Relaxed structures: SnSe2

In SnSe2, every Se atom was replaced by S or Te. Each began in the structure of SnSe2, and the atoms and the lattice relaxed within its symmetry.

SnSe2 (R-3m), relaxed in LDA (GPAW):
{"group": "R-3m", "cell": {"a": 3.792, "c": 18.048}, "sites": [["Se", "6c", 0, 0, 0.2462], ["Sn", "3a", 0, 0, 0]]}

SnSe2 (R-3m), relaxed in vdW-DF-cx (SIESTA):
{"group": "R-3m", "cell": {"a": 3.88, "c": 18.538}, "sites": [["Se", "6c", 0, 0, 0.2466], ["Sn", "3a", 0, 0, 0]]}

SnS2 (R-3m), relaxed in r2SCAN+D3(BJ) (VASP):
{"group": "R-3m", "cell": {"a": 3.659, "c": 17.987}, "sites": [["S", "6c", 0, 0, 0.2522], ["Sn", "3a", 0, 0, 0]]}

SnS2 (R-3m), relaxed in rev-vdW-DF2 (VASP):
{"group": "R-3m", "cell": {"a": 3.685, "c": 17.903}, "sites": [["S", "6c", 0, 0, 0.2506], ["Sn", "3a", 0, 0, 0]]}

SnS2 (R-3m), relaxed in LDA (GPAW):
{"group": "R-3m", "cell": {"a": 3.626, "c": 17.431}, "sites": [["S", "6c", 0, 0, 0.2495], ["Sn", "3a", 0, 0, 0]]}

SnS2 (R-3m), relaxed in vdW-DF-cx (SIESTA):
{"group": "R-3m", "cell": {"a": 3.702, "c": 17.631}, "sites": [["S", "6c", 0, 0, 0.2485], ["Sn", "3a", 0, 0, 0]]}

SnTe2 (R-3m), relaxed in r2SCAN+D3(BJ) (VASP):
{"group": "R-3m", "cell": {"a": 4.156, "c": 19.165}, "sites": [["Sn", "3a", 0, 0, 0], ["Te", "6c", 0, 0, 0.2424]]}

SnTe2 (R-3m), relaxed in rev-vdW-DF2 (VASP):
{"group": "R-3m", "cell": {"a": 4.192, "c": 18.617}, "sites": [["Sn", "3a", 0, 0, 0], ["Te", "6c", 0, 0, 0.2355]]}

SnTe2 (R-3m), relaxed in LDA (GPAW):
{"group": "R-3m", "cell": {"a": 4.097, "c": 18.213}, "sites": [["Sn", "3a", 0, 0, 0], ["Te", "6c", 0, 0, 0.2348]]}

SnTe2 (R-3m), relaxed in vdW-DF-cx (SIESTA):
{"group": "R-3m", "cell": {"a": 4.203, "c": 18.642}, "sites": [["Sn", "3a", 0, 0, 0], ["Te", "6c", 0, 0, 0.2361]]}

SnS2 (R-3m), held on the lattice of SnSe2, relaxed in r2SCAN+D3(BJ) (VASP):
{"group": "R-3m", "cell": {"a": 3.825, "c": 18.992}, "sites": [["S", "6c", 0, 0, 0.2591], ["Sn", "3a", 0, 0, 0]]}

SnS2 (R-3m), held on the lattice of SnSe2, relaxed in rev-vdW-DF2 (VASP):
{"group": "R-3m", "cell": {"a": 3.858, "c": 18.82}, "sites": [["S", "6c", 0, 0, 0.2573], ["Sn", "3a", 0, 0, 0]]}

SnS2 (R-3m), held on the lattice of SnSe2, relaxed in LDA (GPAW):
{"group": "R-3m", "cell": {"a": 3.792, "c": 18.048}, "sites": [["S", "6c", 0, 0, 0.2554], ["Sn", "3a", 0, 0, 0]]}

SnS2 (R-3m), held on the lattice of SnSe2, relaxed in vdW-DF-cx (SIESTA):
{"group": "R-3m", "cell": {"a": 3.88, "c": 18.539}, "sites": [["S", "6c", 0, 0, 0.2554], ["Sn", "3a", 0, 0, 0]]}
